Relaxed structures: CdZn7S7Se

One point defect at a time was put into CdZn7S7Se: S vacancy (site 4 of 7); O interstitial. The perfect cell has 48 atoms. Its lattice was held, and the atoms relaxed.

CdZn7S7Se (P3m1), relaxed in HSE06:
{"group": "P3m1", "cell": {"a": 3.884, "c": 25.661}, "sites": [["Cd", "1b", "1/3", "2/3", 0.1176], ["S", "1a", 0, 0, 0.4127], ["S", "1a", 0, 0, 0.8978], ["S", "1b", "1/3", "2/3", 0.0192], ["S", "1b", "1/3", "2/3", 0.2915], ["S", "1b", "1/3", "2/3", 0.6551], ["S", "1c", "2/3", "1/3", 0.5339], ["S", "1c", "2/3", "1/3", 0.7766], ["Se", "1c", "2/3", "1/3", 0.1662], ["Zn", "1a", 0, 0, 0.5043], ["Zn", "1a", 0, 0, 0.9893], ["Zn", "1b", "1/3", "2/3", 0.383], ["Zn", "1b", "1/3", "2/3", 0.7467], ["Zn", "1c", "2/3", "1/3", 0.2621], ["Zn", "1c", "2/3", "1/3", 0.6255], ["Zn", "1c", "2/3", "1/3", 0.8681]]}

CdZn7S7Se (P3m1), relaxed in r2SCAN+D3(BJ):
{"group": "P3m1", "cell": {"a": 3.838, "c": 25.401}, "sites": [["Cd", "1c", "2/3", "1/3", 0.883], ["S", "1a", 0, 0, 0.1027], ["S", "1a", 0, 0, 0.5869], ["S", "1b", "1/3", "2/3", 0.2237], ["S", "1b", "1/3", "2/3", 0.466], ["S", "1c", "2/3", "1/3", 0.345], ["S", "1c", "2/3", "1/3", 0.7079], ["S", "1c", "2/3", "1/3", 0.9816], ["Se", "1b", "1/3", "2/3", 0.8327], ["Zn", "1a", 0, 0, 0.0113], ["Zn", "1a", 0, 0, 0.4955], ["Zn", "1b", "1/3", "2/3", 0.1323], ["Zn", "1b", "1/3", "2/3", 0.3746], ["Zn", "1b", "1/3", "2/3", 0.7372], ["Zn", "1c", "2/3", "1/3", 0.2534], ["Zn", "1c", "2/3", "1/3", 0.6165]]}

A neutral S vacancy (site 4 of 7) in CdZn7S7Se (P3m1), 48-atom cell, relaxed in HSE06:
{"group": "P31m", "cell": {"a": 6.728, "c": 25.661}, "sites": [["Cd", "1a", 0, 0, 0.8836], ["Cd", "2b", "1/3", "2/3", 0.883], ["S", "1a", 0, 0, 0.7064], ["S", "1a", 0, 0, 0.9826], ["S", "2b", "1/3", "2/3", 0.3443], ["S", "2b", "1/3", "2/3", 0.7069], ["S", "2b", "1/3", "2/3", 0.982], ["S", "3c", 0, 0.3344, 0.584], ["S", "3c", 0, 0.3364, 0.1051], ["S", "3c", 0, 0.6716, 0.4613], ["S", "3c", 0, 0.6765, 0.2279], ["Se", "3c", 0, 0.6674, 0.8337], ["Zn", "1a", 0, 0, 0.2737], ["Zn", "1a", 0, 0, 0.6143], ["Zn", "2b", "1/3", "2/3", 0.2525], ["Zn", "2b", "1/3", "2/3", 0.615], ["Zn", "3c", 0, 0.3341, 0.0131], ["Zn", "3c", 0, 0.3353, 0.492], ["Zn", "3c", 0, 0.6671, 0.7373], ["Zn", "3c", 0, 0.6722, 0.1359], ["Zn", "3c", 0, 0.6859, 0.3691]]}

A neutral S vacancy (site 4 of 7) in CdZn7S7Se (P3m1), 48-atom cell, relaxed in PBEsol:
{"group": "P31m", "cell": {"a": 6.639, "c": 25.367}, "sites": [["Cd", "1a", 0, 0, 0.8848], ["Cd", "2b", "1/3", "2/3", 0.8837], ["S", "1a", 0, 0, 0.7055], ["S", "1a", 0, 0, 0.9837], ["S", "2b", "1/3", "2/3", 0.3445], ["S", "2b", "1/3", "2/3", 0.7062], ["S", "2b", "1/3", "2/3", 0.9827], ["S", "3c", 0, 0.3347, 0.5832], ["S", "3c", 0, 0.3372, 0.106], ["S", "3c", 0, 0.6722, 0.4604], ["S", "3c", 0, 0.679, 0.2289], ["Se", "3c", 0, 0.668, 0.833], ["Zn", "1a", 0, 0, 0.2767], ["Zn", "1a", 0, 0, 0.6133], ["Zn", "2b", "1/3", "2/3", 0.2529], ["Zn", "2b", "1/3", "2/3", 0.6143], ["Zn", "3c", 0, 0.3346, 0.014], ["Zn", "3c", 0, 0.3358, 0.4911], ["Zn", "3c", 0, 0.6673, 0.7365], ["Zn", "3c", 0, 0.6732, 0.1368], ["Zn", "3c", 0, 0.6923, 0.368]]}

A neutral S vacancy (site 4 of 7) in CdZn7S7Se (P3m1), 48-atom cell, relaxed in r2SCAN:
{"group": "P31m", "cell": {"a": 6.685, "c": 25.521}, "sites": [["Cd", "1a", 0, 0, 0.8843], ["Cd", "2b", "1/3", "2/3", 0.8834], ["S", "1a", 0, 0, 0.7056], ["S", "1a", 0, 0, 0.9836], ["S", "2b", "1/3", "2/3", 0.3444], ["S", "2b", "1/3", "2/3", 0.7062], ["S", "2b", "1/3", "2/3", 0.9827], ["S", "3c", 0, 0.3346, 0.5833], ["S", "3c", 0, 0.3369, 0.1059], ["S", "3c", 0, 0.6721, 0.4607], ["S", "3c", 0, 0.678, 0.2286], ["Se", "3c", 0, 0.6678, 0.8327], ["Zn", "1a", 0, 0, 0.2766], ["Zn", "1a", 0, 0, 0.6135], ["Zn", "2b", "1/3", "2/3", 0.2526], ["Zn", "2b", "1/3", "2/3", 0.6144], ["Zn", "3c", 0, 0.3345, 0.014], ["Zn", "3c", 0, 0.3356, 0.4914], ["Zn", "3c", 0, 0.6672, 0.7365], ["Zn", "3c", 0, 0.6729, 0.1367], ["Zn", "3c", 0, 0.6887, 0.3685]]}

A neutral S vacancy (site 4 of 7) in CdZn7S7Se (P3m1), 48-atom cell, relaxed in r2SCAN+D3(BJ):
{"group": "P31m", "cell": {"a": 6.648, "c": 25.401}, "sites": [["Cd", "1a", 0, 0, 0.8846], ["Cd", "2b", "1/3", "2/3", 0.8836], ["S", "1a", 0, 0, 0.7053], ["S", "1a", 0, 0, 0.9839], ["S", "2b", "1/3", "2/3", 0.3446], ["S", "2b", "1/3", "2/3", 0.706], ["S", "2b", "1/3", "2/3", 0.9829], ["S", "3c", 0, 0.3347, 0.583], ["S", "3c", 0, 0.3373, 0.1062], ["S", "3c", 0, 0.6725, 0.4603], ["S", "3c", 0, 0.6792, 0.229], ["Se", "3c", 0, 0.6678, 0.8326], ["Zn", "1a", 0, 0, 0.2774], ["Zn", "1a", 0, 0, 0.6132], ["Zn", "2b", "1/3", "2/3", 0.2529], ["Zn", "2b", "1/3", "2/3", 0.6142], ["Zn", "3c", 0, 0.3345, 0.0143], ["Zn", "3c", 0, 0.3361, 0.4911], ["Zn", "3c", 0, 0.6673, 0.7363], ["Zn", "3c", 0, 0.6733, 0.137], ["Zn", "3c", 0, 0.6935, 0.3679]]}

A neutral O interstitial in CdZn7S7Se (P3m1), 48-atom cell, relaxed in HSE06:
49
Lattice="5.8267 -3.3641 0 0 6.7281 0 0 0 25.661" pbc="T T T"
Zn 5.812 -3.143 0.303
Zn 3.955 0.221 0.303
Zn 1.97 3.856 0.353
S 0.037 0.179 2.644
S 3.903 0.179 2.644
S 1.97 3.531 2.639
Zn 1.97 -0.952 3.413
Zn 0.015 2.416 3.4
Zn 3.925 2.416 3.4
S 0.028 2.358 5.742
S 3.912 2.358 5.742
S 1.97 -1.009 5.75
Zn 3.915 -2.135 6.511
Zn 1.97 1.231 6.509
Zn 0.025 4.593 6.511
S 3.913 -2.194 8.855
S 1.97 1.171 8.854
S 0.027 4.534 8.855
Zn 1.97 -1.078 9.613
Zn 0.028 2.287 9.616
Zn 3.912 2.287 9.616
S 0.026 2.226 11.957
S 3.914 2.226 11.957
S 1.97 5.587 11.953
Zn 3.908 -0.022 12.716
Zn 1.97 3.339 12.718
Zn 0.032 6.706 12.716
S 3.903 -0.081 15.057
S 1.97 3.282 15.059
S 0.037 6.647 15.057
Zn 1.97 1.042 15.842
Zn 0.019 4.394 15.807
Zn 3.921 4.394 15.807
S 0.013 4.345 18.144
S 3.927 4.345 18.144
S 1.97 0.997 18.193
Zn 1.97 5.45 18.847
Zn 0.014 2.118 18.951
Zn 3.926 2.118 18.951
Se 1.97 5.155 21.273
Se 5.775 -1.361 21.408
Se 3.991 2.003 21.408
Cd 1.97 0.729 22.285
Cd 0.07 4.202 22.74
Cd 3.87 4.202 22.74
O 1.97 2.492 24.663
S 1.97 0.907 24.876
S 3.98 -1.963 25.198
S 5.787 1.401 25.198

A neutral O interstitial in CdZn7S7Se (P3m1), 48-atom cell, relaxed in PBEsol:
49
Lattice="5.7497 -3.3196 0 0 6.6391 0 0 0 25.367" pbc="T T T"
Zn 0.001 0.294 0.303
Zn 3.887 0.294 0.303
Zn 1.944 3.863 0.355
S 0.04 0.2 2.614
S 3.848 0.2 2.614
S 1.944 3.499 2.604
Zn 1.944 -0.922 3.371
Zn 0.013 2.408 3.361
Zn 3.875 2.408 3.361
S 1.944 -0.981 5.682
S 0.027 2.343 5.675
S 3.86 2.343 5.675
Zn 3.863 -2.09 6.437
Zn 1.944 1.23 6.433
Zn 0.025 4.549 6.437
S 3.862 -2.157 8.754
S 1.944 1.164 8.752
S 0.026 4.482 8.754
Zn 1.944 -1.054 9.504
Zn 0.028 2.265 9.509
Zn 3.86 2.265 9.509
S 0.026 2.197 11.821
S 3.862 2.197 11.821
S 1.944 5.513 11.816
Zn 3.856 -0.021 12.571
Zn 1.944 3.295 12.574
Zn 0.032 6.618 12.571
S 3.849 -0.089 14.884
S 1.944 3.233 14.888
S 0.039 6.551 14.884
Zn 0.016 4.327 15.626
Zn 3.872 4.327 15.626
Zn 1.944 1.023 15.664
S 0.007 4.276 17.935
S 3.881 4.276 17.935
S 1.944 0.981 17.988
Zn 1.944 5.374 18.606
Zn 0.014 2.082 18.748
Zn 3.874 2.082 18.748
Se 1.944 4.954 20.989
Se 5.675 -1.442 21.173
Se 3.962 1.877 21.173
Cd 1.944 0.594 22.008
Cd 0.101 4.034 22.533
Cd 3.787 4.034 22.533
O 1.944 2.553 24.301
S 1.944 0.956 24.557
S 3.927 -1.874 24.921
S 5.711 1.446 24.921

A neutral O interstitial in CdZn7S7Se (P3m1), 48-atom cell, relaxed in r2SCAN:
49
Lattice="5.789 -3.3423 0 0 6.6845 0 0 0 25.5215" pbc="T T T"
Zn 5.782 -3.042 0.313
Zn 3.922 0.3 0.313
Zn 1.957 3.896 0.344
S 0.038 0.202 2.636
S 3.876 0.202 2.636
S 1.957 3.523 2.608
Zn 1.957 -0.931 3.391
Zn 0.016 2.424 3.383
Zn 3.898 2.424 3.383
S 1.957 -0.99 5.714
S 0.029 2.359 5.709
S 3.886 2.359 5.709
Zn 3.89 -2.105 6.477
Zn 1.957 1.237 6.473
Zn 0.025 4.579 6.477
S 3.888 -2.171 8.806
S 1.957 1.171 8.804
S 0.026 4.513 8.806
Zn 1.957 -1.062 9.562
Zn 0.028 2.281 9.566
Zn 3.886 2.281 9.566
S 0.026 2.212 11.891
S 3.888 2.212 11.891
S 1.957 5.55 11.887
Zn 3.882 -0.023 12.647
Zn 1.957 3.316 12.649
Zn 0.032 6.662 12.647
S 3.876 -0.093 14.973
S 1.957 3.25 14.976
S 0.038 6.592 14.973
Zn 0.018 4.353 15.72
Zn 3.897 4.353 15.72
Zn 1.957 1.024 15.757
S 0.01 4.293 18.041
S 3.904 4.293 18.041
S 1.957 0.97 18.094
Zn 1.957 5.392 18.734
Zn 0.014 2.082 18.853
Zn 3.9 2.082 18.853
Se 1.957 5.028 21.137
Se 5.714 -1.448 21.291
Se 3.99 1.894 21.291
Cd 1.957 0.636 22.16
Cd 0.101 4.06 22.659
Cd 3.813 4.06 22.659
O 1.957 2.567 24.459
S 1.957 0.975 24.735
S 3.957 -1.877 25.074
S 5.746 1.465 25.074

A neutral O interstitial in CdZn7S7Se (P3m1), 48-atom cell, relaxed in r2SCAN+D3(BJ):
49
Lattice="5.7576 -3.3241 0 0 6.6483 0 0 0 25.4008" pbc="T T T"
Zn 5.753 -2.971 0.31
Zn 3.898 0.353 0.31
Zn 1.947 3.922 0.332
S 0.04 0.221 2.619
S 3.854 0.221 2.619
S 1.947 3.519 2.582
Zn 1.947 -0.912 3.369
Zn 0.016 2.432 3.362
Zn 3.877 2.432 3.362
S 1.947 -0.974 5.682
S 0.029 2.359 5.678
S 3.865 2.359 5.678
Zn 3.869 -2.082 6.444
Zn 1.947 1.241 6.439
Zn 0.024 4.566 6.444
S 3.867 -2.156 8.763
S 1.947 1.168 8.76
S 0.026 4.492 8.763
Zn 1.947 -1.053 9.518
Zn 0.028 2.272 9.521
Zn 3.865 2.272 9.521
S 0.026 2.196 11.836
S 3.867 2.196 11.836
S 1.947 5.516 11.831
Zn 3.861 -0.027 12.591
Zn 1.947 3.294 12.593
Zn 0.032 6.622 12.591
S 3.854 -0.103 14.905
S 1.947 3.221 14.909
S 0.039 6.545 14.905
Zn 1.947 1.009 15.691
Zn 0.017 4.318 15.651
Zn 3.876 4.318 15.651
S 1.947 0.952 18.017
S 0.008 4.255 17.961
S 3.885 4.255 17.961
Zn 1.947 5.35 18.647
Zn 0.015 2.058 18.777
Zn 3.879 2.058 18.777
Se 1.947 4.937 21.032
Se 5.669 -1.5 21.198
Se 3.982 1.824 21.198
Cd 1.947 0.573 22.05
Cd 0.116 3.969 22.577
Cd 3.777 3.969 22.577
O 1.947 2.606 24.304
S 1.947 1.015 24.602
S 3.937 -1.817 24.947
S 5.714 1.507 24.947
